Relaxed structures: IrRhIn2

In IrRhIn2, every Rh atom was replaced by Li or Au. Each began in the structure of IrRhIn2, and the atoms and the lattice relaxed within its symmetry.

IrRhIn2 (Fm-3m), relaxed in BEEF-vdW (VASP):
{"group": "Fm-3m", "cell": {"a": 6.526}, "sites": [["In", "8c", 0.25, 0.25, 0.25], ["Ir", "4b", 0, 0, 0.5], ["Rh", "4a", 0, 0, 0]]}

IrRhIn2 (Fm-3m), relaxed in PBEsol+SOC (VASP):
{"group": "Fm-3m", "cell": {"a": 6.407}, "sites": [["In", "8c", 0.25, 0.25, 0.25], ["Ir", "4b", 0, 0, 0.5], ["Rh", "4a", 0, 0, 0]]}

IrRhIn2 (Fm-3m), relaxed in TPSS (VASP):
{"group": "Fm-3m", "cell": {"a": 6.444}, "sites": [["In", "8c", 0.25, 0.25, 0.25], ["Ir", "4b", 0, 0, 0.5], ["Rh", "4a", 0, 0, 0]]}

IrLiIn2 (Fm-3m), relaxed in r2SCAN (our DFT code):
{"group": "Fm-3m", "cell": {"a": 6.48}, "sites": [["In", "8c", 0.25, 0.25, 0.25], ["Ir", "4b", 0, 0, 0.5], ["Li", "4a", 0, 0, 0]]}

IrLiIn2 (Fm-3m), relaxed in BEEF-vdW (VASP):
{"group": "Fm-3m", "cell": {"a": 6.569}, "sites": [["In", "8c", 0.25, 0.25, 0.25], ["Ir", "4b", 0, 0, 0.5], ["Li", "4a", 0, 0, 0]]}

IrLiIn2 (Fm-3m), relaxed in PBEsol+SOC (VASP):
{"group": "Fm-3m", "cell": {"a": 6.45}, "sites": [["In", "8c", 0.25, 0.25, 0.25], ["Ir", "4b", 0, 0, 0.5], ["Li", "4a", 0, 0, 0]]}

IrLiIn2 (Fm-3m), relaxed in TPSS (VASP):
{"group": "Fm-3m", "cell": {"a": 6.495}, "sites": [["In", "8c", 0.25, 0.25, 0.25], ["Ir", "4b", 0, 0, 0.5], ["Li", "4a", 0, 0, 0]]}

IrAuIn2 (Fm-3m), unstable to distortion according to a learned potential, relaxed in PBEsol (our DFT code):
{"group": "Fm-3m", "cell": {"a": 6.582}, "sites": [["Au", "4a", 0, 0, 0], ["In", "8c", 0.25, 0.25, 0.25], ["Ir", "4b", 0, 0, 0.5]]}

IrAuIn2 (Fm-3m), unstable to distortion according to a learned potential, relaxed in BEEF-vdW (VASP):
{"group": "Fm-3m", "cell": {"a": 6.735}, "sites": [["Au", "4a", 0, 0, 0], ["In", "8c", 0.25, 0.25, 0.25], ["Ir", "4b", 0, 0, 0.5]]}

IrAuIn2 (Fm-3m), unstable to distortion according to a learned potential, relaxed in PBEsol+SOC (VASP):
{"group": "Fm-3m", "cell": {"a": 6.584}, "sites": [["Au", "4a", 0, 0, 0], ["In", "8c", 0.25, 0.25, 0.25], ["Ir", "4b", 0, 0, 0.5]]}

IrAuIn2 (Fm-3m), unstable to distortion according to a learned potential, relaxed in TPSS (VASP):
{"group": "Fm-3m", "cell": {"a": 6.628}, "sites": [["Au", "4a", 0, 0, 0], ["In", "8c", 0.25, 0.25, 0.25], ["Ir", "4b", 0, 0, 0.5]]}

IrLiIn2 (Fm-3m), held on the lattice of IrRhIn2, relaxed in r2SCAN (our DFT code):
{"group": "Fm-3m", "cell": {"a": 6.43}, "sites": [["In", "8c", 0.25, 0.25, 0.25], ["Ir", "4b", 0, 0, 0.5], ["Li", "4a", 0, 0, 0]]}

IrLiIn2 (Fm-3m), held on the lattice of IrRhIn2, relaxed in PBEsol (our DFT code):
{"group": "Fm-3m", "cell": {"a": 6.402}, "sites": [["In", "8c", 0.25, 0.25, 0.25], ["Ir", "4b", 0, 0, 0.5], ["Li", "4a", 0, 0, 0]]}

IrLiIn2 (Fm-3m), held on the lattice of IrRhIn2, relaxed in BEEF-vdW (VASP):
{"group": "Fm-3m", "cell": {"a": 6.526}, "sites": [["In", "8c", 0.25, 0.25, 0.25], ["Ir", "4b", 0, 0, 0.5], ["Li", "4a", 0, 0, 0]]}

IrLiIn2 (Fm-3m), held on the lattice of IrRhIn2, relaxed in PBEsol+SOC (VASP):
{"group": "Fm-3m", "cell": {"a": 6.407}, "sites": [["In", "8c", 0.25, 0.25, 0.25], ["Ir", "4b", 0, 0, 0.5], ["Li", "4a", 0, 0, 0]]}

IrLiIn2 (Fm-3m), held on the lattice of IrRhIn2, relaxed in TPSS (VASP):
{"group": "Fm-3m", "cell": {"a": 6.444}, "sites": [["In", "8c", 0.25, 0.25, 0.25], ["Ir", "4b", 0, 0, 0.5], ["Li", "4a", 0, 0, 0]]}
